Relaxed structures: Sr2ScIr4Ge3

In Sr2ScIr4Ge3, one Ge atom in 12 (4-fold site) was replaced by Al, In or Sb. All runs used one cell of 40 atoms, in which the atoms and the lattice relaxed.

Sr2ScIr4Ge3 (P-4m2), relaxed in SOGGA (VASP):
{"group": "P-4m2", "cell": {"a": 4.164, "c": 10.855}, "sites": [["Ge", "1b", 0.5, 0.5, 0], ["Ge", "2g", 0, 0.5, 0.377], ["Ir", "1c", 0.5, 0.5, 0.5], ["Ir", "1d", 0, 0, 0.5], ["Ir", "2g", 0, 0.5, 0.1432], ["Sc", "1a", 0, 0, 0], ["Sr", "2g", 0, 0.5, 0.7389]]}

Sr2ScIr4Ge3 (P-4m2), relaxed in r2SCAN+D3(BJ)-ATM (our DFT code):
{"group": "P-4m2", "cell": {"a": 4.195, "c": 10.882}, "sites": [["Ge", "1b", 0.5, 0.5, 0], ["Ge", "2g", 0, 0.5, 0.3784], ["Ir", "1c", 0.5, 0.5, 0.5], ["Ir", "1d", 0, 0, 0.5], ["Ir", "2g", 0, 0.5, 0.1431], ["Sc", "1a", 0, 0, 0], ["Sr", "2g", 0, 0.5, 0.739]]}

Sr2ScIr4Ge3 (P-4m2), relaxed in HSE06 (our DFT code):
{"group": "P-4m2", "cell": {"a": 4.204, "c": 10.893}, "sites": [["Ge", "1b", 0.5, 0.5, 0], ["Ge", "2g", 0, 0.5, 0.3794], ["Ir", "1c", 0.5, 0.5, 0.5], ["Ir", "1d", 0, 0, 0.5], ["Ir", "2g", 0, 0.5, 0.1431], ["Sc", "1a", 0, 0, 0], ["Sr", "2g", 0, 0.5, 0.7383]]}

Al substituting for Ge (4-fold site) in Sr2ScIr4Ge3 (P-4m2), 1 in 12, relaxed in r2SCAN (our DFT code):
{"group": "I-4m2", "cell": {"a": 8.407, "c": 21.899}, "sites": [["Al", "2a", 0, 0, 0], ["Ge", "2b", 0, 0, 0.5], ["Ge", "4f", 0, 0.5, 0.0091], ["Ge", "8i", 0, 0.2491, 0.8116], ["Ge", "8i", 0, 0.2507, 0.3096], ["Ir", "2c", 0, 0.5, 0.25], ["Ir", "2d", 0, 0.5, 0.75], ["Ir", "4e", 0, 0, 0.249], ["Ir", "8h", 0.2495, 0.2505, 0.75], ["Ir", "8i", 0, 0.2338, 0.4257], ["Ir", "8i", 0, 0.2673, 0.9315], ["Sc", "8g", 0.2457, 0.2457, 0.5], ["Sr", "8i", 0, 0.2485, 0.1291], ["Sr", "8i", 0, 0.2523, 0.633]]}

Al substituting for Ge (4-fold site) in Sr2ScIr4Ge3 (P-4m2), 1 in 12, relaxed in PBEsol (our DFT code):
{"group": "I-4m2", "cell": {"a": 8.344, "c": 21.799}, "sites": [["Al", "2a", 0, 0, 0], ["Ge", "2b", 0, 0, 0.5], ["Ge", "4f", 0, 0.5, 0.0093], ["Ge", "8i", 0, 0.2491, 0.8125], ["Ge", "8i", 0, 0.2507, 0.3103], ["Ir", "2c", 0, 0.5, 0.25], ["Ir", "2d", 0, 0.5, 0.75], ["Ir", "4e", 0, 0, 0.2489], ["Ir", "8h", 0.2493, 0.2507, 0.75], ["Ir", "8i", 0, 0.2346, 0.4257], ["Ir", "8i", 0, 0.2672, 0.9312], ["Sc", "8g", 0.2457, 0.2457, 0.5], ["Sr", "8i", 0, 0.2485, 0.129], ["Sr", "8i", 0, 0.252, 0.6328]]}

Al substituting for Ge (4-fold site) in Sr2ScIr4Ge3 (P-4m2), 1 in 12, relaxed in SOGGA (VASP):
{"group": "I-4m2", "cell": {"a": 8.315, "c": 21.782}, "sites": [["Al", "2a", 0, 0, 0], ["Ge", "2b", 0, 0, 0.5], ["Ge", "4f", 0, 0.5, 0.01], ["Ge", "8i", 0, 0.2493, 0.8127], ["Ge", "8i", 0, 0.2507, 0.3103], ["Ir", "2c", 0, 0.5, 0.25], ["Ir", "2d", 0, 0.5, 0.75], ["Ir", "4e", 0, 0, 0.2488], ["Ir", "8h", 0.2492, 0.2508, 0.75], ["Ir", "8i", 0, 0.2335, 0.4254], ["Ir", "8i", 0, 0.2694, 0.9311], ["Sc", "8g", 0.2455, 0.2455, 0.5], ["Sr", "8i", 0, 0.2482, 0.1289], ["Sr", "8i", 0, 0.2519, 0.6331]]}

Al substituting for Ge (4-fold site) in Sr2ScIr4Ge3 (P-4m2), 1 in 12, relaxed in r2SCAN+D3(BJ)-ATM (our DFT code):
{"group": "I-4m2", "cell": {"a": 8.379, "c": 21.832}, "sites": [["Al", "2a", 0, 0, 0], ["Ge", "2b", 0, 0, 0.5], ["Ge", "4f", 0, 0.5, 0.0093], ["Ge", "8i", 0, 0.249, 0.8119], ["Ge", "8i", 0, 0.2508, 0.3097], ["Ir", "2c", 0, 0.5, 0.25], ["Ir", "2d", 0, 0.5, 0.75], ["Ir", "4e", 0, 0, 0.249], ["Ir", "8h", 0.2494, 0.2506, 0.75], ["Ir", "8i", 0, 0.2337, 0.4256], ["Ir", "8i", 0, 0.2673, 0.9314], ["Sc", "8g", 0.2457, 0.2457, 0.5], ["Sr", "8i", 0, 0.2484, 0.129], ["Sr", "8i", 0, 0.2524, 0.6329]]}

Al substituting for Ge (4-fold site) in Sr2ScIr4Ge3 (P-4m2), 1 in 12, relaxed in HSE06 (our DFT code):
{"group": "I-4m2", "cell": {"a": 8.383, "c": 21.886}, "sites": [["Al", "2a", 0, 0, 0], ["Ge", "2b", 0, 0, 0.5], ["Ge", "4f", 0, 0.5, 0.0128], ["Ge", "8i", 0, 0.2498, 0.812], ["Ge", "8i", 0, 0.2508, 0.3088], ["Ir", "2c", 0, 0.5, 0.25], ["Ir", "2d", 0, 0.5, 0.75], ["Ir", "4e", 0, 0, 0.2482], ["Ir", "8h", 0.2493, 0.2507, 0.75], ["Ir", "8i", 0, 0.227, 0.4243], ["Ir", "8i", 0, 0.2774, 0.9323], ["Sc", "8g", 0.2449, 0.2449, 0.5], ["Sr", "8i", 0, 0.2465, 0.1285], ["Sr", "8i", 0, 0.2529, 0.6345]]}

In substituting for Ge (4-fold site) in Sr2ScIr4Ge3 (P-4m2), 1 in 12, relaxed in r2SCAN (our DFT code):
{"group": "I-4m2", "cell": {"a": 8.406, "c": 22.005}, "sites": [["Ge", "2b", 0, 0, 0.5], ["Ge", "4f", 0, 0.5, 0.0139], ["Ge", "8i", 0, 0.2506, 0.3087], ["Ge", "8i", 0, 0.2518, 0.8124], ["In", "2a", 0, 0, 0], ["Ir", "2c", 0, 0.5, 0.25], ["Ir", "2d", 0, 0.5, 0.75], ["Ir", "4e", 0, 0, 0.2473], ["Ir", "8h", 0.249, 0.251, 0.75], ["Ir", "8i", 0, 0.2291, 0.4246], ["Ir", "8i", 0, 0.2923, 0.9308], ["Sc", "8g", 0.2441, 0.2441, 0.5], ["Sr", "8i", 0, 0.2466, 0.1294], ["Sr", "8i", 0, 0.2491, 0.6352]]}

In substituting for Ge (4-fold site) in Sr2ScIr4Ge3 (P-4m2), 1 in 12, relaxed in PBEsol (our DFT code):
{"group": "I-4m2", "cell": {"a": 8.341, "c": 21.915}, "sites": [["Ge", "2b", 0, 0, 0.5], ["Ge", "4f", 0, 0.5, 0.0148], ["Ge", "8i", 0, 0.2505, 0.3093], ["Ge", "8i", 0, 0.252, 0.8134], ["In", "2a", 0, 0, 0], ["Ir", "2c", 0, 0.5, 0.25], ["Ir", "2d", 0, 0.5, 0.75], ["Ir", "4e", 0, 0, 0.2471], ["Ir", "8h", 0.2486, 0.2514, 0.75], ["Ir", "8i", 0, 0.2293, 0.4245], ["Ir", "8i", 0, 0.2933, 0.9307], ["Sc", "8g", 0.2441, 0.2441, 0.5], ["Sr", "8i", 0, 0.2465, 0.1293], ["Sr", "8i", 0, 0.2488, 0.6352]]}

In substituting for Ge (4-fold site) in Sr2ScIr4Ge3 (P-4m2), 1 in 12, relaxed in SOGGA (VASP):
{"group": "I-4m2", "cell": {"a": 8.311, "c": 21.892}, "sites": [["Ge", "2b", 0, 0, 0.5], ["Ge", "4f", 0, 0.5, 0.0155], ["Ge", "8i", 0, 0.2504, 0.3094], ["Ge", "8i", 0, 0.2522, 0.8137], ["In", "2a", 0, 0, 0], ["Ir", "2c", 0, 0.5, 0.25], ["Ir", "2d", 0, 0.5, 0.75], ["Ir", "4e", 0, 0, 0.2469], ["Ir", "8h", 0.2486, 0.2514, 0.75], ["Ir", "8i", 0, 0.2283, 0.4241], ["Ir", "8i", 0, 0.2951, 0.9307], ["Sc", "8g", 0.2441, 0.2441, 0.5], ["Sr", "8i", 0, 0.2463, 0.1292], ["Sr", "8i", 0, 0.2487, 0.6355]]}

In substituting for Ge (4-fold site) in Sr2ScIr4Ge3 (P-4m2), 1 in 12, relaxed in r2SCAN+D3(BJ)-ATM (our DFT code):
{"group": "I-4m2", "cell": {"a": 8.377, "c": 21.945}, "sites": [["Ge", "2b", 0, 0, 0.5], ["Ge", "4f", 0, 0.5, 0.0143], ["Ge", "8i", 0, 0.2507, 0.3088], ["Ge", "8i", 0, 0.2518, 0.8126], ["In", "2a", 0, 0, 0], ["Ir", "2c", 0, 0.5, 0.25], ["Ir", "2d", 0, 0.5, 0.75], ["Ir", "4e", 0, 0, 0.2473], ["Ir", "8h", 0.2489, 0.2511, 0.75], ["Ir", "8i", 0, 0.2288, 0.4244], ["Ir", "8i", 0, 0.2927, 0.9307], ["Sc", "8g", 0.2441, 0.2441, 0.5], ["Sr", "8i", 0, 0.2465, 0.1293], ["Sr", "8i", 0, 0.2491, 0.6352]]}

In substituting for Ge (4-fold site) in Sr2ScIr4Ge3 (P-4m2), 1 in 12, relaxed in HSE06 (our DFT code):
{"group": "I-4m2", "cell": {"a": 8.378, "c": 22.011}, "sites": [["Ge", "2b", 0, 0, 0.5], ["Ge", "4f", 0, 0.5, 0.0166], ["Ge", "8i", 0, 0.2503, 0.308], ["Ge", "8i", 0, 0.2525, 0.8126], ["In", "2a", 0, 0, 0], ["Ir", "2c", 0, 0.5, 0.25], ["Ir", "2d", 0, 0.5, 0.75], ["Ir", "4e", 0, 0, 0.2465], ["Ir", "8h", 0.2488, 0.2512, 0.75], ["Ir", "8i", 0, 0.2235, 0.4236], ["Ir", "8i", 0, 0.2991, 0.9315], ["Sc", "8g", 0.2437, 0.2437, 0.5], ["Sr", "8i", 0, 0.2459, 0.1292], ["Sr", "8i", 0, 0.2502, 0.6364]]}

Sb substituting for Ge (4-fold site) in Sr2ScIr4Ge3 (P-4m2), 1 in 12, relaxed in r2SCAN (our DFT code):
{"group": "I-4m2", "cell": {"a": 8.397, "c": 22.069}, "sites": [["Ge", "2b", 0, 0, 0.5], ["Ge", "4f", 0, 0.5, 0.0156], ["Ge", "8i", 0, 0.2503, 0.3085], ["Ge", "8i", 0, 0.2514, 0.8126], ["Ir", "2c", 0, 0.5, 0.25], ["Ir", "2d", 0, 0.5, 0.75], ["Ir", "4e", 0, 0, 0.2468], ["Ir", "8h", 0.2487, 0.2513, 0.75], ["Ir", "8i", 0, 0.2272, 0.4243], ["Ir", "8i", 0, 0.2889, 0.9331], ["Sb", "2a", 0, 0, 0], ["Sc", "8g", 0.2405, 0.2405, 0.5], ["Sr", "8i", 0, 0.2489, 0.13], ["Sr", "8i", 0, 0.2499, 0.6361]]}

Sb substituting for Ge (4-fold site) in Sr2ScIr4Ge3 (P-4m2), 1 in 12, relaxed in PBEsol (our DFT code):
{"group": "I-4m2", "cell": {"a": 8.335, "c": 21.949}, "sites": [["Ge", "2b", 0, 0, 0.5], ["Ge", "4f", 0, 0.5, 0.0158], ["Ge", "8i", 0, 0.25, 0.3091], ["Ge", "8i", 0, 0.2517, 0.8137], ["Ir", "2c", 0, 0.5, 0.25], ["Ir", "2d", 0, 0.5, 0.75], ["Ir", "4e", 0, 0, 0.2466], ["Ir", "8h", 0.2484, 0.2516, 0.75], ["Ir", "8i", 0, 0.2282, 0.4242], ["Ir", "8i", 0, 0.2887, 0.9327], ["Sb", "2a", 0, 0, 0], ["Sc", "8g", 0.2409, 0.2409, 0.5], ["Sr", "8i", 0, 0.2487, 0.1299], ["Sr", "8i", 0, 0.2493, 0.6359]]}

Sb substituting for Ge (4-fold site) in Sr2ScIr4Ge3 (P-4m2), 1 in 12, relaxed in SOGGA (VASP):
{"group": "I-4m2", "cell": {"a": 8.306, "c": 21.925}, "sites": [["Ge", "2b", 0, 0, 0.5], ["Ge", "4f", 0, 0.5, 0.0165], ["Ge", "8i", 0, 0.25, 0.3092], ["Ge", "8i", 0, 0.2518, 0.8139], ["Ir", "2c", 0, 0.5, 0.25], ["Ir", "2d", 0, 0.5, 0.75], ["Ir", "4e", 0, 0, 0.2465], ["Ir", "8h", 0.2483, 0.2517, 0.75], ["Ir", "8i", 0, 0.2271, 0.4238], ["Ir", "8i", 0, 0.2902, 0.9326], ["Sb", "2a", 0, 0, 0], ["Sc", "8g", 0.2407, 0.2407, 0.5], ["Sr", "8i", 0, 0.2486, 0.1298], ["Sr", "8i", 0, 0.2494, 0.6362]]}

Sb substituting for Ge (4-fold site) in Sr2ScIr4Ge3 (P-4m2), 1 in 12, relaxed in r2SCAN+D3(BJ)-ATM (our DFT code):
{"group": "I-4m2", "cell": {"a": 8.368, "c": 22.003}, "sites": [["Ge", "2b", 0, 0, 0.5], ["Ge", "4f", 0, 0.5, 0.016], ["Ge", "8i", 0, 0.2503, 0.3086], ["Ge", "8i", 0, 0.2515, 0.8129], ["Ir", "2c", 0, 0.5, 0.25], ["Ir", "2d", 0, 0.5, 0.75], ["Ir", "4e", 0, 0, 0.2467], ["Ir", "8h", 0.2486, 0.2514, 0.75], ["Ir", "8i", 0, 0.2275, 0.4241], ["Ir", "8i", 0, 0.2895, 0.9329], ["Sb", "2a", 0, 0, 0], ["Sc", "8g", 0.2405, 0.2405, 0.5], ["Sr", "8i", 0, 0.2486, 0.1299], ["Sr", "8i", 0, 0.2496, 0.636]]}

Sb substituting for Ge (4-fold site) in Sr2ScIr4Ge3 (P-4m2), 1 in 12, relaxed in HSE06 (our DFT code):
{"group": "I-4m2", "cell": {"a": 8.364, "c": 22.098}, "sites": [["Ge", "2b", 0, 0, 0.5], ["Ge", "4f", 0, 0.5, 0.0185], ["Ge", "8i", 0, 0.2501, 0.308], ["Ge", "8i", 0, 0.2517, 0.8126], ["Ir", "2c", 0, 0.5, 0.25], ["Ir", "2d", 0, 0.5, 0.75], ["Ir", "4e", 0, 0, 0.2463], ["Ir", "8h", 0.2486, 0.2514, 0.75], ["Ir", "8i", 0, 0.2224, 0.4234], ["Ir", "8i", 0, 0.2949, 0.9341], ["Sb", "2a", 0, 0, 0], ["Sc", "8g", 0.2394, 0.2394, 0.5], ["Sr", "8i", 0, 0.2483, 0.1302], ["Sr", "8i", 0, 0.2512, 0.6372]]}
